Relaxed structures from a DFT study of Sn on B's site in BN (F-43m)

They can include metastable forms and reference structures, such as a clean host or a free molecule. Learned potentials proposed many of the starting structures, and made any amorphous part.

A periodic cell (B63N64Sn, charge -1), relaxed in HSE06:
128
Lattice="-7.2194 0 7.2194 0 7.2194 7.2194 -7.2194 7.2194 0" pbc="T T T"
B -1.806 3.612 1.811
B -3.608 5.414 1.811
B -7.251 5.361 1.902
B -9.077 7.189 1.902
N -2.71 2.706 2.704
N -4.515 4.51 2.704
N -6.316 6.312 2.722
N -8.127 8.123 2.722
B -1.805 1.809 3.614
B -3.611 3.609 3.61
B 0.001 3.606 3.606
B -5.411 5.414 3.613
B -7.224 7.215 3.615
B -3.616 7.22 3.604
B -5.417 9.023 3.61
N -4.514 2.706 4.508
N -6.317 4.511 4.511
N -2.71 4.51 4.509
N -8.127 6.312 4.513
N -4.519 6.315 4.506
N -9.928 8.123 4.511
N -6.32 8.119 4.512
N -8.124 9.922 4.506
B -3.609 1.81 5.416
B -7.25 1.894 5.362
B -5.41 3.611 5.416
B -7.221 5.413 5.414
B -3.629 5.416 5.419
B -0.011 5.4 5.404
B -12.54 7.189 5.362
B -9.027 7.219 5.415
B -5.415 7.216 5.414
B -1.825 7.215 5.398
B -7.223 9.024 5.414
B -3.624 9.025 5.404
B -9.023 10.811 5.419
B -5.415 10.816 5.404
N -6.319 2.721 6.311
N -8.127 4.513 6.311
N -4.518 4.507 6.314
N -9.925 6.312 6.311
N -6.32 6.315 6.314
N -2.751 6.314 6.31
N -11.718 8.122 6.311
N -8.124 8.119 6.314
N -4.519 8.123 6.312
N -9.932 9.922 6.314
N -6.316 9.921 6.312
N -8.127 11.686 6.311
Sn -0.139 7.081 7.088
B -9.077 1.891 7.19
B -7.224 3.613 7.216
B -3.615 3.605 7.222
B -12.544 5.362 7.19
B -9.026 5.413 7.218
B -5.413 5.413 7.216
B -1.815 5.404 7.206
B -10.826 7.216 7.216
B -7.222 7.217 7.217
B -3.622 7.21 7.211
B -9.026 9.026 7.216
B -5.417 9.023 7.216
B -12.605 9.053 7.228
B -7.229 10.818 7.211
B -3.613 10.825 7.214
N -8.127 2.72 8.121
N -9.928 4.511 8.121
N -6.32 4.513 8.118
N -11.718 6.312 8.121
N -8.124 6.315 8.118
N -4.519 6.314 8.122
N -9.927 8.119 8.118
N -6.32 8.119 8.117
N -2.706 8.116 8.114
N -11.722 9.937 8.117
N -8.126 9.921 8.122
N -4.516 9.924 8.12
N -9.958 11.703 8.121
N -6.324 11.735 8.114
N -13.432 8.227 8.229
N -8.302 13.357 8.437
B -5.417 3.609 9.024
B -7.223 5.413 9.026
B -3.625 5.403 9.029
B -9.026 7.216 9.026
B -5.415 7.215 9.024
B -10.831 9.023 9.024
B -7.224 9.024 9.024
B -3.613 9.022 9.022
B -9.036 10.816 9.028
B -5.418 10.828 9.022
B -12.607 7.227 9.054
B -14.431 9.051 9.054
N -8.124 4.508 9.92
N -9.932 6.315 9.92
N -6.316 6.314 9.918
N -11.721 8.117 9.936
N -8.126 8.123 9.918
N -4.516 8.123 9.921
N -13.542 9.938 9.937
N -9.937 9.92 9.918
N -6.317 9.924 9.921
N -11.739 11.722 9.918
N -8.129 11.681 9.968
N -9.977 13.531 9.968
B -9.022 5.417 10.812
B -5.412 5.404 10.814
B -7.229 7.211 10.816
B -3.616 7.213 10.824
B -9.035 9.027 10.813
B -5.416 9.023 10.825
B -10.838 10.822 10.821
B -7.227 10.823 10.824
B -9.036 12.623 10.837
N -8.126 6.316 11.69
N -9.959 8.122 11.698
N -6.322 8.117 11.729
N -11.739 9.92 11.722
N -8.129 9.967 11.683
N -13.536 11.703 11.699
N -9.931 11.727 11.726
N -11.69 13.53 11.681
B -9.037 10.839 12.623
B -10.82 12.622 12.623
N -8.302 8.42 13.352
N -13.229 13.356 13.351
N -9.974 9.966 13.529
N -11.69 11.682 13.529

A periodic cell (B63N64Sn, net moment 1 μB), relaxed in HSE06:
128
Lattice="-7.2194 0 7.2194 0 7.2194 7.2194 -7.2194 7.2194 0" pbc="T T T"
B -3.61 3.609 0.003
Sn -7.222 7.217 0.015
N -2.708 2.707 2.706
N -4.512 4.512 2.706
N -6.318 6.319 2.711
N -8.12 8.119 2.711
B -5.411 1.809 3.608
B -7.22 3.61 3.613
B -3.61 3.609 3.613
B -9.029 5.409 3.629
B -5.411 5.41 3.621
B -1.809 5.409 3.607
B -10.829 7.219 3.613
B -7.219 7.219 3.625
B -3.61 7.219 3.613
B -9.027 9.028 3.621
B -5.409 9.029 3.629
B -7.219 10.828 3.613
N -4.511 2.707 4.51
N -6.315 4.511 4.512
N -2.708 4.511 4.51
N -8.123 6.316 4.514
N -4.512 6.314 4.512
N -9.926 8.123 4.512
N -6.316 8.122 4.514
N -8.123 9.927 4.511
B -3.604 1.808 5.408
B -9.029 3.623 5.407
B -5.412 3.613 5.409
B -1.807 3.605 5.409
B -10.814 5.409 5.407
B -7.218 5.414 5.414
B -3.615 5.41 5.408
B -9.023 7.221 5.414
B -5.416 7.217 5.414
B -7.221 9.023 5.414
B -3.624 9.029 5.407
B -5.409 10.815 5.407
N -6.319 2.708 6.319
N -8.122 4.513 6.315
N -4.513 4.511 6.314
N -9.924 6.316 6.315
N -6.317 6.316 6.316
N -2.712 6.318 6.317
N -11.728 8.12 6.318
N -8.121 8.122 6.316
N -4.515 8.122 6.315
N -9.926 9.926 6.314
N -6.316 9.925 6.315
N -8.12 11.729 6.318
B -7.22 3.618 7.224
B -9.023 5.414 7.225
B -5.415 5.414 7.221
B -10.818 7.218 7.224
B -7.219 7.219 7.222
B -3.621 7.219 7.224
B -9.023 9.024 7.221
B -5.416 9.023 7.224
B -12.568 9.088 7.245
B -10.829 10.829 7.224
B -7.218 10.82 7.224
B -9.089 12.569 7.245
N -8.119 2.71 8.118
N -9.926 4.511 8.122
N -6.316 4.513 8.121
N -11.725 6.319 8.119
N -8.121 6.316 8.12
N -4.515 6.316 8.121
N -9.923 8.122 8.121
N -6.317 8.121 8.12
N -2.713 8.119 8.119
N -8.123 9.924 8.121
N -4.513 9.927 8.121
N -11.698 9.959 8.124
N -9.959 11.699 8.123
N -6.319 11.727 8.118
N -13.345 8.311 8.306
N -8.312 13.348 8.305
B -9.026 3.614 9.024
B -5.409 3.624 9.027
B -10.822 5.41 9.025
B -7.222 5.414 9.021
B -3.626 5.408 9.027
B -9.023 7.216 9.021
B -5.415 7.221 9.021
B -10.813 9.029 9.027
B -7.217 9.024 9.021
B -3.617 9.028 9.025
B -9.03 10.814 9.027
B -5.412 10.823 9.025
B -12.572 7.238 9.083
B -14.42 9.085 9.084
B -7.237 12.573 9.083
B -9.085 14.419 9.083
N -8.123 4.511 9.925
N -9.925 6.314 9.925
N -6.316 6.315 9.922
N -8.122 8.122 9.922
N -4.513 8.124 9.925
N -9.926 9.926 9.926
N -6.315 9.926 9.925
N -11.731 11.731 9.926
N -11.699 8.123 9.958
N -13.533 9.958 9.958
N -8.124 11.699 9.958
N -9.959 13.534 9.958
B -5.408 5.408 10.818
B -7.219 7.219 10.822
B -9.03 9.029 10.818
B -10.829 10.829 10.834
N -8.12 6.318 11.724
N -9.958 8.124 11.699
N -6.319 8.119 11.724
N -11.731 9.926 11.731
N -8.125 9.957 11.699
N -13.533 11.7 11.699
N -9.926 11.731 11.731
N -11.7 13.533 11.699
B -9.085 7.238 12.568
B -7.239 9.084 12.568
B -14.42 12.573 12.568
B -12.572 14.419 12.568
N -8.301 8.299 13.349
N -13.357 13.358 13.349
N -9.957 9.955 13.533
N -11.701 11.702 13.533
B -9.083 9.081 14.426
B -12.575 12.576 14.426

A periodic cell (B63N64Sn, charge +1), relaxed in DD-RSH-CAM:
128
Lattice="-7.2194 0 7.2194 0 7.2194 7.2194 -7.2194 7.2194 0" pbc="T T T"
B -3.61 3.609 0.001
B -3.616 1.809 1.81
B -5.41 3.603 1.81
B -1.809 3.615 1.81
B -3.604 5.409 1.81
N -2.708 2.707 2.707
N -4.512 4.511 2.707
N -6.319 6.318 2.709
N -8.12 8.119 2.709
B -5.41 1.808 3.605
B -1.809 1.809 3.617
B -7.219 3.61 3.61
B -3.61 3.609 3.611
B -9.029 5.409 3.626
B -5.41 5.409 3.617
B -1.809 5.41 3.605
B -10.829 7.219 3.61
B -7.219 7.219 3.62
B -3.61 7.219 3.611
B -5.41 9.028 3.626
B -7.219 10.828 3.61
N -4.512 2.707 4.511
N -6.315 4.512 4.512
N -2.707 4.511 4.511
N -8.122 6.316 4.513
N -4.512 6.315 4.512
N -9.926 8.123 4.512
N -6.316 8.122 4.513
N -8.123 9.925 4.512
B -3.604 1.808 5.411
B -9.029 3.625 5.411
B -5.41 3.615 5.412
B -1.809 3.603 5.412
B -10.813 5.409 5.411
B -7.217 5.416 5.417
B -3.615 5.41 5.411
B -9.022 7.221 5.417
B -5.416 7.217 5.417
B -7.221 9.022 5.417
B -3.626 9.029 5.41
B -5.409 10.812 5.41
N -6.319 2.709 6.319
N -8.122 4.514 6.316
N -4.513 4.512 6.314
N -9.924 6.316 6.316
N -6.317 6.317 6.316
N -2.709 6.319 6.318
N -11.729 8.119 6.318
N -8.121 8.121 6.316
N -4.514 8.122 6.316
N -9.926 9.925 6.314
N -6.316 9.924 6.315
N -8.119 11.728 6.318
B -7.22 3.619 7.221
B -9.023 5.416 7.223
B -5.416 5.416 7.218
B -10.819 7.218 7.22
B -7.219 7.219 7.22
B -3.619 7.219 7.22
B -9.022 9.022 7.218
B -5.416 9.022 7.222
B -12.571 9.087 7.24
B -10.829 10.828 7.22
B -7.219 10.818 7.22
B -9.087 12.57 7.239
N -8.12 2.71 8.119
N -9.926 4.512 8.123
N -6.317 4.514 8.121
N -11.729 6.318 8.119
N -8.121 6.317 8.12
N -4.514 6.316 8.121
N -9.924 8.121 8.121
N -6.317 8.121 8.12
N -2.71 8.12 8.119
N -8.122 9.924 8.121
N -4.513 9.925 8.123
N -11.701 9.957 8.123
N -9.957 11.7 8.123
N -6.319 11.728 8.119
N -13.357 8.301 8.303
N -8.301 13.356 8.304
B -5.41 3.624 9.03
B -7.222 5.416 9.023
B -3.625 5.41 9.03
B -9.022 7.217 9.023
B -5.416 7.221 9.023
B -10.814 9.028 9.03
B -7.217 9.022 9.023
B -9.029 10.813 9.03
B -12.571 7.237 9.088
B -14.42 9.086 9.088
B -7.237 12.571 9.088
B -9.086 14.42 9.088
N -8.124 4.512 9.925
N -9.926 6.314 9.925
N -6.316 6.316 9.923
N -8.122 8.122 9.923
N -4.513 8.123 9.925
N -9.927 9.926 9.925
N -6.315 9.925 9.925
N -11.731 11.731 9.925
N -11.7 8.123 9.956
N -13.534 9.957 9.957
N -8.124 11.7 9.957
N -9.958 13.533 9.956
B -5.41 5.409 10.814
B -7.219 7.219 10.82
B -9.029 9.029 10.814
B -10.829 10.829 10.829
N -8.119 6.319 11.728
N -9.958 8.124 11.699
N -6.319 8.119 11.728
N -11.731 9.926 11.73
N -8.125 9.957 11.699
N -13.533 11.7 11.699
N -9.926 11.731 11.73
N -11.7 13.533 11.699
B -9.088 7.239 12.571
B -7.24 9.088 12.572
B -14.418 12.569 12.572
B -12.57 14.418 12.571
N -8.305 8.306 13.355
N -13.353 13.351 13.355
N -9.958 9.958 13.532
N -11.7 11.699 13.532
Sn -7.219 7.219 14.434
B -9.087 9.087 14.421
B -12.571 12.57 14.421

A periodic cell (B63N64Sn, net moment 1 μB), relaxed in DD-RSH-CAM:
128
Lattice="-7.2194 0 7.2194 0 7.2194 7.2194 -7.2194 7.2194 0" pbc="T T T"
B -3.61 3.609 0.003
Sn -7.22 7.218 0.013
N -2.707 2.707 2.706
N -4.512 4.512 2.706
N -6.319 6.319 2.711
N -8.119 8.118 2.711
B -5.411 1.808 3.608
B -7.22 3.61 3.614
B -3.61 3.609 3.613
B -9.029 5.409 3.629
B -5.411 5.41 3.621
B -1.808 5.41 3.608
B -10.829 7.218 3.614
B -7.219 7.219 3.625
B -3.61 7.219 3.614
B -9.027 9.027 3.621
B -5.41 9.029 3.63
B -7.218 10.828 3.614
N -4.512 2.707 4.51
N -6.316 4.511 4.512
N -2.708 4.511 4.51
N -8.123 6.316 4.514
N -4.512 6.315 4.512
N -9.926 8.123 4.512
N -6.316 8.122 4.514
N -8.123 9.926 4.512
B -3.604 1.808 5.409
B -9.029 3.623 5.407
B -5.412 3.614 5.409
B -1.808 3.605 5.409
B -10.814 5.409 5.407
B -7.218 5.415 5.414
B -3.615 5.41 5.409
B -9.023 7.221 5.414
B -5.416 7.217 5.414
B -7.221 9.023 5.414
B -3.624 9.029 5.408
B -5.409 10.815 5.407
N -6.319 2.709 6.318
N -8.123 4.513 6.315
N -4.513 4.512 6.314
N -9.924 6.316 6.315
N -6.317 6.316 6.316
N -2.71 6.318 6.318
N -11.728 8.119 6.318
N -8.121 8.121 6.316
N -4.515 8.122 6.315
N -9.925 9.926 6.314
N -6.316 9.924 6.315
N -8.119 11.729 6.318
B -7.22 3.619 7.224
B -9.023 5.415 7.224
B -5.415 5.415 7.221
B -10.818 7.218 7.224
B -7.219 7.219 7.223
B -3.621 7.219 7.224
B -9.023 9.023 7.222
B -5.416 9.023 7.225
B -12.569 9.087 7.247
B -10.829 10.828 7.225
B -7.218 10.819 7.224
B -9.089 12.569 7.247
N -8.119 2.711 8.118
N -9.926 4.512 8.121
N -6.316 4.514 8.121
N -11.726 6.319 8.118
N -8.121 6.316 8.12
N -4.515 6.316 8.121
N -9.924 8.122 8.121
N -6.317 8.121 8.12
N -2.713 8.119 8.118
N -8.122 9.924 8.121
N -4.513 9.926 8.121
N -11.699 9.958 8.123
N -9.959 11.698 8.123
N -6.319 11.727 8.118
N -13.348 8.307 8.303
N -8.309 13.35 8.302
B -9.026 3.615 9.025
B -5.409 3.624 9.027
B -10.822 5.411 9.025
B -7.221 5.415 9.021
B -3.626 5.409 9.027
B -9.023 7.217 9.021
B -5.415 7.221 9.021
B -10.813 9.029 9.027
B -7.217 9.023 9.021
B -3.617 9.027 9.025
B -9.03 10.813 9.027
B -5.412 10.823 9.025
B -12.571 7.239 9.083
B -14.419 9.085 9.083
B -7.239 12.572 9.083
B -9.086 14.418 9.082
N -8.123 4.512 9.925
N -9.925 6.315 9.925
N -6.316 6.315 9.922
N -8.122 8.122 9.922
N -4.513 8.123 9.925
N -9.926 9.926 9.926
N -6.316 9.926 9.925
N -11.731 11.731 9.926
N -11.699 8.123 9.958
N -13.534 9.957 9.958
N -8.124 11.699 9.958
N -9.959 13.535 9.958
B -5.409 5.408 10.818
B -7.219 7.219 10.822
B -9.03 9.029 10.818
B -10.829 10.828 10.835
N -8.12 6.319 11.724
N -9.958 8.123 11.699
N -6.319 8.119 11.724
N -11.731 9.926 11.731
N -8.124 9.957 11.699
N -13.533 11.7 11.699
N -9.926 11.731 11.73
N -11.7 13.534 11.699
B -9.085 7.24 12.568
B -7.24 9.084 12.567
B -14.418 12.573 12.567
B -12.573 14.417 12.568
N -8.3 8.298 13.351
N -13.358 13.359 13.351
N -9.957 9.956 13.533
N -11.701 11.701 13.533
B -9.083 9.082 14.425
B -12.575 12.575 14.425

A periodic cell (B63N64Sn, charge -1), relaxed in DD-RSH-CAM:
128
Lattice="-7.2194 0 7.2194 0 7.2194 7.2194 -7.2194 7.2194 0" pbc="T T T"
B -1.806 3.612 1.811
B -3.608 5.414 1.81
B -7.253 5.362 1.902
B -9.076 7.187 1.902
N -2.71 2.705 2.704
N -4.515 4.51 2.704
N -6.317 6.313 2.721
N -8.126 8.123 2.722
B -1.805 1.809 3.613
B -3.611 3.609 3.61
B -5.411 5.414 3.613
B -7.224 7.216 3.615
B -3.616 7.221 3.605
B -5.417 9.023 3.611
B -7.218 10.825 3.606
N -4.514 2.706 4.508
N -6.317 4.511 4.511
N -2.71 4.51 4.509
N -8.127 6.312 4.513
N -4.519 6.315 4.506
N -9.928 8.123 4.511
N -6.32 8.119 4.512
N -8.124 9.921 4.506
B -3.609 1.81 5.417
B -7.252 1.894 5.363
B -5.41 3.611 5.416
B -7.221 5.413 5.415
B -3.63 5.416 5.419
B -0.011 5.398 5.403
B -12.54 7.187 5.363
B -9.026 7.219 5.415
B -5.415 7.216 5.414
B -1.827 7.215 5.396
B -7.223 9.024 5.414
B -3.624 9.025 5.404
B -9.022 10.81 5.42
B -5.415 10.816 5.404
N -6.319 2.72 6.311
N -8.127 4.514 6.311
N -4.518 4.507 6.314
N -9.925 6.313 6.311
N -6.32 6.315 6.314
N -2.751 6.314 6.31
N -11.718 8.121 6.311
N -8.124 8.119 6.314
N -4.519 8.123 6.311
N -9.933 9.922 6.314
N -6.316 9.921 6.311
N -8.127 11.686 6.311
Sn -0.133 7.087 7.093
B -9.076 1.89 7.189
B -7.224 3.614 7.216
B -3.615 3.605 7.222
B -12.544 5.363 7.188
B -9.026 5.413 7.218
B -5.413 5.413 7.216
B -1.817 5.401 7.206
B -10.826 7.216 7.216
B -7.222 7.217 7.217
B -3.623 7.209 7.21
B -9.026 9.026 7.216
B -5.417 9.022 7.216
B -12.604 9.054 7.23
B -7.23 10.817 7.211
B -3.614 10.825 7.212
N -8.127 2.72 8.12
N -9.928 4.511 8.121
N -6.32 4.512 8.118
N -11.719 6.313 8.121
N -8.124 6.315 8.118
N -4.519 6.314 8.121
N -9.927 8.12 8.118
N -6.32 8.119 8.117
N -2.705 8.115 8.114
N -11.721 9.938 8.117
N -8.126 9.921 8.122
N -4.516 9.924 8.119
N -9.957 11.703 8.12
N -6.324 11.735 8.113
N -13.429 8.23 8.232
N -8.3 13.359 8.432
B -5.416 3.609 9.025
B -7.223 5.413 9.026
B -3.625 5.404 9.029
B -9.026 7.216 9.026
B -5.415 7.215 9.024
B -10.83 9.023 9.024
B -7.225 9.024 9.024
B -3.613 9.021 9.023
B -9.036 10.815 9.028
B -5.418 10.828 9.022
B -12.606 7.229 9.056
B -14.43 9.052 9.056
N -8.124 4.507 9.92
N -9.933 6.315 9.919
N -6.317 6.314 9.918
N -11.721 8.117 9.937
N -8.126 8.123 9.918
N -4.515 8.122 9.921
N -13.542 9.939 9.937
N -9.936 9.92 9.918
N -6.318 9.924 9.921
N -11.738 11.722 9.918
N -8.128 11.681 9.967
N -9.976 13.531 9.967
B -9.022 5.418 10.811
B -5.412 5.405 10.813
B -7.229 7.211 10.816
B -3.616 7.211 10.824
B -9.035 9.027 10.813
B -5.416 9.023 10.825
B -10.838 10.822 10.821
B -7.228 10.823 10.824
B -9.036 12.623 10.838
N -8.126 6.316 11.69
N -9.958 8.121 11.698
N -6.322 8.117 11.729
N -11.739 9.92 11.723
N -8.128 9.966 11.684
N -13.537 11.703 11.699
N -9.931 11.727 11.726
N -11.691 13.53 11.682
B -9.037 10.84 12.624
B -10.819 12.622 12.624
N -8.3 8.415 13.354
N -13.235 13.358 13.353
N -9.974 9.966 13.529
N -11.691 11.683 13.529

A periodic cell (B63N64Sn, net moment 1 μB), relaxed in DD-RSH-CAM:
128
Lattice="-7.2194 0 7.2194 0 7.2194 7.2194 -7.2194 7.2194 0" pbc="T T T"
Sn -0.063 0.066 0.066
B -3.602 5.408 1.806
N -2.704 2.703 2.703
N -4.51 4.509 2.705
N -6.32 6.319 2.704
N -8.117 8.116 2.722
B -5.409 1.804 3.605
B -7.223 3.61 3.612
B -3.607 3.606 3.608
B -9.031 5.408 3.627
B -5.411 5.41 3.613
B -1.805 5.408 3.605
B -7.222 7.22 3.62
B -3.612 7.222 3.612
B -9.021 9.021 3.62
B -5.408 9.03 3.627
B -7.217 10.829 3.613
N -4.51 2.705 4.509
N -6.314 4.511 4.511
N -2.706 4.509 4.509
N -8.122 6.313 4.514
N -4.512 6.313 4.511
N -9.926 8.12 4.512
N -6.314 8.121 4.514
N -8.121 9.925 4.512
B -9.03 3.625 5.409
B -5.411 3.611 5.412
B -10.821 5.411 5.413
B -7.219 5.413 5.415
B -3.612 5.41 5.412
B -9.022 7.219 5.414
B -5.414 7.217 5.415
B -10.823 9.023 5.41
B -7.22 9.021 5.414
B -3.626 9.03 5.409
B -9.024 10.821 5.41
B -5.412 10.82 5.413
N -6.319 2.705 6.318
N -8.122 4.514 6.314
N -4.512 4.511 6.313
N -9.923 6.315 6.315
N -6.317 6.316 6.316
N -2.706 6.318 6.318
N -11.721 8.121 6.317
N -8.12 8.12 6.316
N -4.515 8.121 6.313
N -9.924 9.924 6.313
N -6.316 9.922 6.315
N -8.121 11.72 6.317
B -7.221 3.618 7.223
B -9.022 5.413 7.221
B -5.413 5.412 7.22
B -10.819 7.218 7.221
B -7.218 7.217 7.22
B -3.62 7.22 7.223
B -9.022 9.021 7.219
B -5.414 9.021 7.221
B -12.552 9.081 7.249
B -10.831 10.83 7.224
B -7.219 10.818 7.221
B -3.611 10.829 7.218
B -9.082 12.552 7.248
N -8.116 2.722 8.116
N -9.926 4.511 8.12
N -6.314 4.514 8.121
N -11.72 6.316 8.121
N -8.12 6.316 8.119
N -4.516 6.313 8.121
N -9.922 8.121 8.121
N -6.317 8.119 8.119
N -2.723 8.115 8.116
N -8.122 9.921 8.121
N -4.513 9.925 8.12
N -11.693 9.965 8.124
N -9.965 11.692 8.124
N -6.317 11.72 8.121
N -13.288 8.305 8.305
N -8.307 13.288 8.305
B -9.02 3.615 9.022
B -5.407 3.625 9.031
B -7.22 5.412 9.023
B -3.627 5.407 9.031
B -9.022 7.216 9.023
B -5.413 7.219 9.023
B -10.815 9.03 9.031
B -7.217 9.021 9.023
B -3.617 9.02 9.022
B -9.031 10.813 9.031
B -5.409 10.821 9.025
B -12.554 7.245 9.081
B -14.422 9.065 9.068
B -7.246 12.555 9.081
B -9.067 14.421 9.069
N -8.121 4.512 9.925
N -9.924 6.313 9.924
N -6.316 6.315 9.922
N -8.123 8.121 9.921
N -4.513 8.121 9.925
N -9.928 9.927 9.926
N -6.314 9.924 9.924
N -11.734 11.733 9.931
N -11.692 8.123 9.965
N -13.531 9.957 9.957
N -8.125 11.692 9.964
N -9.959 13.531 9.957
B -5.412 5.411 10.823
B -7.219 7.218 10.821
B -9.031 9.03 10.815
B -10.833 10.831 10.834
B -10.831 14.435 10.832
N -8.122 6.316 11.72
N -9.966 8.124 11.691
N -6.317 8.121 11.72
N -11.734 9.93 11.733
N -8.125 9.965 11.691
N -13.536 11.71 11.71
N -9.931 11.733 11.733
N -11.711 13.535 11.71
B -9.082 7.246 12.553
B -7.247 9.081 12.554
B -14.423 12.587 12.59
B -12.588 14.423 12.589
N -8.308 8.307 13.286
N -13.394 13.392 13.395
N -9.958 9.956 13.53
N -11.71 11.709 13.536
B -9.066 9.066 14.423
B -12.589 12.588 14.425
